Relaxed structures: LaIn3

In LaIn3, a fraction x of the La atoms was replaced by Mg. Every composition used one cell of 12 atoms with 3 of these sites, and the atoms and the lattice relaxed.

LaIn3 (R-3m), relaxed in PBE:
{"group": "R-3m", "cell": {"a": 6.776, "c": 8.325}, "sites": [["In", "9e", 0, 0.5, 0], ["La", "3a", 0, 0, 0]]}

LaMg2In9 (P-3m1), relaxed in r2SCAN:
{"group": "P-3m1", "cell": {"a": 6.68, "c": 7.888}, "sites": [["In", "3e", 0, 0.5, 0], ["In", "6i", 0.1739, 0.3478, 0.3473], ["La", "1a", 0, 0, 0], ["Mg", "2d", "1/3", "2/3", 0.6812]]}

MgIn3 (R-3m), relaxed in PBE:
{"group": "R-3m", "cell": {"a": 6.582, "c": 8.122}, "sites": [["In", "9e", 0, 0.5, 0], ["Mg", "3a", 0, 0, 0]]}

MgIn3 (R-3m), relaxed in r2SCAN:
{"group": "R-3m", "cell": {"a": 6.49, "c": 7.997}, "sites": [["In", "9e", 0, 0.5, 0], ["Mg", "3a", 0, 0, 0]]}
